Relaxed structures: ZnSnO3

One point defect at a time was put into ZnSnO3: Zn vacancy; Li interstitial. The perfect cell has 40 atoms. Its lattice was held, and the atoms relaxed.

A neutral Zn vacancy in ZnSnO3 (R32), 40-atom cell, spin-polarized, relaxed in PBEsol (VASP):
{"group": "R3", "cell": {"a": 10.555, "c": 14.223}, "sites": [["O", "9b", 0.0002, 0.1559, 0.9914], ["O", "9b", 0.0037, 0.8549, 0.5015], ["O", "9b", 0.0129, 0.679, 0.3357], ["O", "9b", 0.0149, 0.1803, 0.3343], ["O", "9b", 0.0196, 0.8368, 0.8327], ["O", "9b", 0.021, 0.3373, 0.8308], ["O", "9b", 0.1522, 0.6849, 0.8362], ["O", "9b", 0.1636, 0.4853, 0.3336], ["Sn", "3a", 0, 0, 0.3975], ["Sn", "3a", 0, 0, 0.607], ["Sn", "9b", 0.1681, 0.8316, 0.9375], ["Sn", "9b", 0.1702, 0.343, 0.729], ["Zn", "3a", 0, 0, 0.9016], ["Zn", "9b", 0.1678, 0.3362, 0.2207], ["Zn", "9b", 0.1681, 0.3368, 0.444]]}

A neutral Li interstitial in ZnSnO3 (R32), 40-atom cell, relaxed in PBEsol (VASP):
{"group": "R3", "cell": {"a": 10.555, "c": 14.223}, "sites": [["Li", "3a", 0, 0, 0.2634], ["O", "9b", 0.0037, 0.3537, 0.9997], ["O", "9b", 0.0042, 0.1574, 0.5059], ["O", "9b", 0.0154, 0.6793, 0.8309], ["O", "9b", 0.0178, 0.1856, 0.8285], ["O", "9b", 0.0182, 0.8413, 0.3335], ["O", "9b", 0.1511, 0.1464, 0.9914], ["O", "9b", 0.1644, 0.6874, 0.3331], ["O", "9b", 0.1692, 0.0126, 0.1679], ["Sn", "3a", 0, 0, 0.088], ["Sn", "3a", 0, 0, 0.8853], ["Sn", "9b", 0.0013, 0.5013, 0.1031], ["Sn", "9b", 0.0027, 0.5008, 0.8956], ["Zn", "3a", 0, 0, 0.4212], ["Zn", "3a", 0, 0, 0.6254], ["Zn", "9b", 0.0001, 0.4988, 0.387], ["Zn", "9b", 0.1651, 0.8313, 0.9442]]}
